KCdWNbO6 (F-43m)

This crystal was modelled from KCaWNbO6 (F-43m) by replacing Ca by Cd.

Method
Structure relaxed by r2SCAN in the program VASP. Relaxed separately: PBE (VASP), the machine-learned potential PET-OMat-S and TPSS (VASP).

Computing times, on virtual CPUs of a shared server
Method | k-points | One run
r2SCAN (VASP) | 7×7×7 | not given
r2SCAN (GPAW) | 7×7×7 | 12 min on 8 CPUs
PBE (VASP) | 7×7×7 | not given
TPSS (VASP) | 7×7×7 | not given
PET-OMat-S | n/a | under 1 s on 1 CPU
One run is the wall time to compute the 10-atom cell from scratch, at fixed geometry with those k-points, plus any analysis of its bands, orbitals and charges, which differs between methods.

A machine-learned potential finds that this structure, once disturbed, distorts and gains at least 33 meV per atom. The density of states is a broadened average over interpolated bands, and can be 20% or more from the value at the Fermi level itself.

Structure
The crystal is cubic (F-43m). Its primitive cell in POSCAR format:
KCdWNbO6
1.0
0 3.9658 3.9658
3.9658 0 3.9658
3.9658 3.9658 0
O K Cd Nb W
6 1 1 1 1
Direct
0.7463 0.2537 0.2537
0.2537 0.7463 0.7463
0.2537 0.7463 0.2537
0.7463 0.2537 0.7463
0.2537 0.2537 0.7463
0.7463 0.7463 0.2537
0.25 0.25 0.25
0.75 0.75 0.75
0 0 0
0.5 0.5 0.5

Stability
At 0 K, PET-OMat-S finds it unstable, with imaginary vibration at the zone centre (down to 71i cm⁻¹).

Properties
Property | r2SCAN | PBE | PET-OMat-S | TPSS
Formation energy (eV/atom) | −2.240 | −2.028 | n/a | −1.965
Volume per atom (Å³) | 12.47 | 12.76 | 13.16 | 12.79
Bulk modulus (GPa) | n/a | n/a | 171 | n/a
Density of states at E_F (states/eV per atom) | 0.29 | 0.30 | n/a | 0.29

It has no band gap in r2SCAN, and the states at the Fermi level are mainly W d and Nb d.